Relaxed structures: Bi2TeO5

In Bi2TeO5, one Bi atom in 8 (3-fold site) was replaced by P, Zr or Hf. All runs used one cell of 32 atoms, in which the atoms and the lattice relaxed.

Bi2TeO5 (Aem2), relaxed in r2SCAN+D3(BJ)-ATM:
{"group": "Aem2", "cell": {"a": 11.593, "b": 16.492, "c": 5.51}, "sites": [["Bi", "4c", 0.121, 0.25, 0.9907], ["Bi", "4c", 0.3751, 0.25, 0.4714], ["Bi", "8d", 0.1081, 0.085, 0.4558], ["O", "4a", 0, 0, 0.2562], ["O", "4c", 0.2091, 0.25, 0.3377], ["O", "8d", 0.0193, 0.1602, 0.1756], ["O", "8d", 0.2355, 0.0454, 0.1131], ["O", "8d", 0.2956, 0.1591, 0.758], ["O", "8d", 0.4323, 0.1462, 0.195], ["Te", "8d", 0.3677, 0.0805, 0.9513]]}

P substituting for Bi (3-fold site) in Bi2TeO5 (Aem2), 1 in 8, relaxed in r2SCAN+D3(BJ):
32
Lattice="-0.0564 0 -5.5022 -0.0282 -8.0594 -2.7511 -11.6261 0 -0.1156" pbc="T T T"
O -11.651 -8.022 -7.051
O -3.473 -5.57 -6.966
O -6.665 -5.622 -6.558
O -11.289 -5.282 -6.529
O -11.289 -2.777 -6.529
O -8.95 -7.325 -6.244
P -10.329 -4.03 -6.099
Bi -4.423 -4.03 -5.354
Te -7.41 -6.82 -5.315
Te -7.41 -1.239 -5.315
Bi -1.265 -6.652 -5.223
Bi -1.265 -1.408 -5.223
O -2.485 -4.03 -4.597
O -8.167 -5.666 -4.063
O -8.167 -2.394 -4.063
O -5.088 -5.643 -3.809
O -5.088 -2.416 -3.809
O -2.864 -7.404 -3.579
O -0.407 -5.588 -3.558
O -0.407 -2.471 -3.558
O -2.864 -0.655 -3.579
Bi -10.349 -6.676 -2.73
Bi -7.309 -4.03 -2.675
Bi -10.349 -1.384 -2.73
Bi -1.522 -4.03 -2.646
Te -4.308 -6.804 -2.546
Te -4.308 -1.255 -2.546
O -9.334 -4.03 -1.954
O -3.416 -2.489 -1.464
O -11.595 -0.037 -1.549
O -6.609 -2.438 -1.056
O -8.894 -0.735 -0.742

P substituting for Bi (3-fold site) in Bi2TeO5 (Aem2), 1 in 8, relaxed in rVV10:
32
Lattice="-0.0465 0 -5.6075 -0.0232 -8.2004 -2.8037 -11.6497 0 -0.0965" pbc="T T T"
O -11.662 -8.155 -7.125
O -3.405 -5.67 -7.109
O -6.591 -5.711 -6.662
O -11.338 -5.371 -6.626
O -11.338 -2.829 -6.626
O -8.87 -7.514 -6.386
P -10.363 -4.1 -6.168
Bi -4.424 -4.1 -5.456
Te -7.373 -6.913 -5.371
Te -7.373 -1.288 -5.371
Bi -1.275 -6.765 -5.323
Bi -1.275 -1.435 -5.323
O -2.447 -4.1 -4.707
O -8.246 -5.722 -4.167
O -8.246 -2.479 -4.167
O -5.161 -5.692 -3.847
O -5.161 -2.509 -3.847
O -2.958 -7.579 -3.701
O -2.958 -0.622 -3.701
O -0.379 -5.691 -3.629
O -0.379 -2.51 -3.629
Bi -10.345 -6.8 -2.751
Bi -10.345 -1.4 -2.751
Bi -7.312 -4.1 -2.711
Bi -1.501 -4.1 -2.68
Te -4.346 -6.904 -2.572
Te -4.346 -1.296 -2.572
O -9.367 -4.1 -1.945
O -3.358 -2.531 -1.501
O -11.616 -0.046 -1.517
O -6.544 -2.489 -1.055
O -8.824 -0.686 -0.779

P substituting for Bi (3-fold site) in Bi2TeO5 (Aem2), 1 in 8, relaxed in r2SCAN+D3(BJ)-ATM:
32
Lattice="-0.0576 0 -5.51 -0.0288 -8.0733 -2.755 -11.6434 0 -0.118" pbc="T T T"
O -11.671 -8.036 -7.062
O -3.476 -5.579 -6.978
O -6.687 -5.624 -6.567
O -11.309 -5.29 -6.544
O -11.309 -2.783 -6.544
O -8.97 -7.333 -6.251
P -10.349 -4.037 -6.116
Bi -4.424 -4.037 -5.36
Te -7.428 -6.827 -5.327
Te -7.428 -1.246 -5.327
Bi -1.265 -6.664 -5.226
Bi -1.265 -1.409 -5.226
O -2.485 -4.037 -4.604
O -8.18 -5.68 -4.066
O -8.18 -2.394 -4.066
O -5.089 -5.648 -3.816
O -5.089 -2.425 -3.816
O -2.866 -7.413 -3.585
O -0.406 -5.599 -3.564
O -0.406 -2.475 -3.564
O -2.866 -0.66 -3.585
Bi -10.367 -6.689 -2.732
Bi -7.327 -4.037 -2.679
Bi -1.521 -4.037 -2.653
Bi -10.367 -1.385 -2.732
Te -4.309 -6.81 -2.553
Te -4.309 -1.263 -2.553
O -9.354 -4.037 -1.964
O -11.613 -0.037 -1.552
O -3.418 -2.495 -1.468
O -6.629 -2.449 -1.057
O -8.913 -0.74 -0.741

P substituting for Bi (3-fold site) in Bi2TeO5 (Aem2), 1 in 8, relaxed in HSE06+D3(BJ):
32
Lattice="-0.0533 0 -5.4461 -0.0267 -7.9851 -2.723 -11.5571 0 -0.1086" pbc="T T T"
O -11.574 -7.95 -6.98
O -3.459 -5.527 -6.905
O -6.598 -5.596 -6.499
O -11.202 -5.241 -6.432
O -11.202 -2.744 -6.432
O -8.859 -7.285 -6.205
P -10.255 -3.993 -5.992
Te -7.349 -6.772 -5.255
Bi -4.408 -3.993 -5.298
Te -7.349 -1.213 -5.255
Bi -1.258 -6.591 -5.166
Bi -1.258 -1.394 -5.166
O -2.493 -3.993 -4.522
O -8.116 -5.605 -4.042
O -8.116 -2.38 -4.042
O -5.074 -5.608 -3.777
O -5.074 -2.377 -3.777
O -2.872 -7.354 -3.566
O -2.872 -0.632 -3.566
O -0.423 -5.541 -3.502
O -0.423 -2.444 -3.502
Bi -10.283 -6.604 -2.691
Bi -10.283 -1.381 -2.691
Bi -7.26 -3.993 -2.647
Bi -1.529 -3.993 -2.596
Te -4.295 -6.76 -2.52
Te -4.295 -1.225 -2.52
O -9.252 -3.993 -1.886
O -3.406 -2.458 -1.459
O -11.521 -0.035 -1.534
O -6.544 -2.389 -1.053
O -8.805 -0.7 -0.759

Zr substituting for Bi (3-fold site) in Bi2TeO5 (Aem2), 1 in 8, relaxed in r2SCAN+D3(BJ):
32
Lattice="-0.0359 0 -5.4843 -0.018 -8.1262 -2.7421 -11.157 0 -0.0736" pbc="T T T"
O -3.335 -5.595 -6.842
O -6.374 -5.663 -6.639
O -11.008 -5.467 -6.543
O -8.411 -7.609 -6.33
Zr -9.984 -4.063 -5.407
Te -7.13 -6.757 -5.265
Bi -1.286 -6.771 -5.259
Bi -4.221 -4.063 -5.326
Te -7.13 -1.369 -5.265
Bi -1.286 -1.355 -5.259
O -8.323 -5.449 -4.552
O -2.279 -4.063 -4.622
O -8.323 -2.677 -4.552
O -11.16 -8.11 -4.127
O -11.16 -0.016 -4.127
O -11.124 -5.365 -3.935
O -11.124 -2.761 -3.935
O -4.873 -5.712 -3.719
O -4.873 -2.415 -3.719
O -2.55 -7.379 -3.223
O -2.55 -0.747 -3.223
Bi -1.286 -4.063 -2.689
Bi -9.892 -6.734 -2.571
Bi -6.991 -4.063 -2.567
Bi -9.892 -1.392 -2.571
Te -4.195 -6.908 -2.412
Te -4.195 -1.218 -2.412
O -8.839 -4.063 -1.683
O -3.299 -2.531 -1.358
O -6.339 -2.463 -1.155
O -10.972 -2.659 -1.059
O -8.375 -0.518 -0.845

Zr substituting for Bi (3-fold site) in Bi2TeO5 (Aem2), 1 in 8, relaxed in rVV10:
32
Lattice="-0.0273 0 -5.5662 -0.0136 -8.2489 -2.7831 -11.2813 0 -0.0563" pbc="T T T"
O -3.277 -5.681 -6.999
O -6.366 -5.733 -6.681
O -11.139 -5.529 -6.629
O -8.463 -7.73 -6.417
Zr -10.085 -4.124 -5.457
Bi -4.253 -4.124 -5.403
Te -7.171 -6.865 -5.298
Bi -1.309 -6.856 -5.337
Te -7.171 -1.384 -5.298
Bi -1.309 -1.392 -5.337
O -2.281 -4.124 -4.676
O -8.4 -5.537 -4.552
O -8.4 -2.712 -4.552
O -11.295 -8.239 -4.142
O -11.295 -0.01 -4.142
O -11.212 -5.445 -3.98
O -11.212 -2.804 -3.98
O -5.001 -5.769 -3.782
O -5.001 -2.479 -3.782
O -2.701 -7.587 -3.391
O -2.701 -0.661 -3.391
Bi -1.272 -4.124 -2.672
Bi -9.988 -6.846 -2.597
Bi -7.058 -4.124 -2.591
Bi -9.988 -1.403 -2.597
Te -4.271 -6.992 -2.446
Te -4.271 -1.256 -2.446
O -8.923 -4.124 -1.644
O -3.249 -2.568 -1.433
O -11.111 -2.72 -1.062
O -6.339 -2.516 -1.114
O -8.435 -0.519 -0.851

Zr substituting for Bi (3-fold site) in Bi2TeO5 (Aem2), 1 in 8, relaxed in r2SCAN+D3(BJ)-ATM:
32
Lattice="-0.039 0 -5.4918 -0.0195 -8.1339 -2.7459 -11.1859 0 -0.0797" pbc="T T T"
O -3.345 -5.6 -6.85
O -6.4 -5.661 -6.65
O -11.038 -5.474 -6.556
O -8.436 -7.615 -6.35
Zr -10.014 -4.067 -5.421
Te -7.162 -6.758 -5.281
Bi -1.288 -6.778 -5.265
Bi -4.229 -4.067 -5.329
Te -7.162 -1.376 -5.281
Bi -1.288 -1.356 -5.265
O -8.361 -5.455 -4.57
O -2.286 -4.067 -4.627
O -8.361 -2.679 -4.57
O -11.19 -8.117 -4.141
O -11.19 -0.017 -4.141
O -11.157 -5.371 -3.945
O -11.157 -2.763 -3.945
O -4.878 -5.715 -3.722
O -4.878 -2.419 -3.722
O -2.552 -7.382 -3.226
O -2.552 -0.751 -3.226
Bi -1.292 -4.067 -2.697
Bi -9.924 -6.739 -2.58
Bi -7.013 -4.067 -2.566
Bi -9.924 -1.395 -2.58
Te -4.198 -6.912 -2.417
Te -4.198 -1.222 -2.417
O -8.865 -4.067 -1.691
O -3.306 -2.534 -1.358
O -6.361 -2.473 -1.158
O -10.999 -2.66 -1.064
O -8.397 -0.519 -0.858

Hf substituting for Bi (3-fold site) in Bi2TeO5 (Aem2), 1 in 8, relaxed in r2SCAN+D3(BJ) (doubtful):
32
Lattice="-0.0454 0 -5.4893 -0.0227 -8.1085 -2.7447 -11.1663 0 -0.0931" pbc="T T T"
O -3.346 -5.587 -6.841
O -6.384 -5.633 -6.647
O -11.022 -5.45 -6.564
O -8.407 -7.601 -6.381
Hf -9.999 -4.054 -5.427
Bi -1.291 -6.755 -5.266
Te -7.162 -6.733 -5.287
Bi -4.229 -4.054 -5.321
Te -7.162 -1.375 -5.287
Bi -1.291 -1.354 -5.266
O -8.388 -5.435 -4.61
O -2.286 -4.054 -4.623
O -8.388 -2.673 -4.61
O -11.176 -8.095 -4.152
O -11.176 -0.014 -4.152
O -11.132 -5.346 -3.962
O -11.132 -2.763 -3.962
O -4.877 -5.699 -3.715
O -4.877 -2.41 -3.715
O -2.559 -7.366 -3.227
O -2.559 -0.742 -3.227
Bi -1.289 -4.054 -2.692
Bi -9.906 -6.709 -2.591
Bi -6.999 -4.054 -2.564
Bi -9.906 -1.4 -2.591
Te -4.199 -6.894 -2.409
Te -4.199 -1.215 -2.409
O -8.852 -4.054 -1.698
O -3.3 -2.521 -1.352
O -6.338 -2.476 -1.158
O -10.977 -2.659 -1.074
O -8.361 -0.507 -0.891

Hf substituting for Bi (3-fold site) in Bi2TeO5 (Aem2), 1 in 8, relaxed in rVV10:
32
Lattice="-0.0279 0 -5.5715 -0.014 -8.2433 -2.7858 -11.2921 0 -0.0579" pbc="T T T"
O -3.269 -5.674 -7.004
O -6.367 -5.728 -6.676
O -11.142 -5.52 -6.63
O -8.455 -7.74 -6.443
Hf -10.089 -4.122 -5.457
Bi -4.254 -4.122 -5.397
Te -7.199 -6.853 -5.299
Bi -1.3 -6.848 -5.343
Te -7.199 -1.39 -5.299
Bi -1.3 -1.395 -5.343
O -2.284 -4.122 -4.671
O -8.45 -5.523 -4.589
O -8.45 -2.721 -4.589
O -11.304 -8.235 -4.146
O -11.304 -0.008 -4.146
O -11.219 -5.435 -3.989
O -11.219 -2.808 -3.989
O -5.008 -5.764 -3.778
O -5.008 -2.479 -3.778
O -2.719 -7.589 -3.413
O -2.719 -0.655 -3.413
Bi -1.266 -4.122 -2.669
Bi -9.997 -6.833 -2.598
Bi -7.064 -4.122 -2.568
Bi -9.997 -1.41 -2.598
Te -4.266 -6.979 -2.446
Te -4.266 -1.264 -2.446
O -8.935 -4.122 -1.644
O -3.241 -2.569 -1.433
O -11.114 -2.723 -1.059
O -6.339 -2.516 -1.105
O -8.427 -0.504 -0.872

Hf substituting for Bi (3-fold site) in Bi2TeO5 (Aem2), 1 in 8, relaxed in r2SCAN+D3(BJ)-ATM:
32
Lattice="-0.0485 0 -5.4968 -0.0242 -8.1157 -2.7484 -11.201 0 -0.0992" pbc="T T T"
O -3.357 -5.592 -6.847
O -6.414 -5.631 -6.657
O -11.06 -5.456 -6.578
O -8.434 -7.609 -6.403
Hf -10.036 -4.058 -5.443
Bi -1.293 -6.762 -5.272
Te -7.2 -6.734 -5.303
Bi -4.239 -4.058 -5.323
Te -7.2 -1.381 -5.303
Bi -1.293 -1.354 -5.272
O -8.433 -5.442 -4.631
O -2.293 -4.058 -4.628
O -8.433 -2.674 -4.631
O -11.21 -8.1 -4.164
O -11.21 -0.015 -4.164
O -11.172 -5.351 -3.974
O -11.172 -2.765 -3.974
O -4.882 -5.701 -3.717
O -4.882 -2.414 -3.717
O -2.557 -7.367 -3.226
O -2.557 -0.749 -3.226
Bi -1.296 -4.058 -2.701
Bi -9.944 -6.713 -2.602
Bi -7.025 -4.058 -2.562
Bi -9.944 -1.403 -2.602
Te -4.202 -6.897 -2.415
Te -4.202 -1.218 -2.415
O -8.886 -4.058 -1.708
O -3.309 -2.524 -1.35
O -6.366 -2.484 -1.16
O -11.011 -2.66 -1.081
O -8.386 -0.507 -0.906
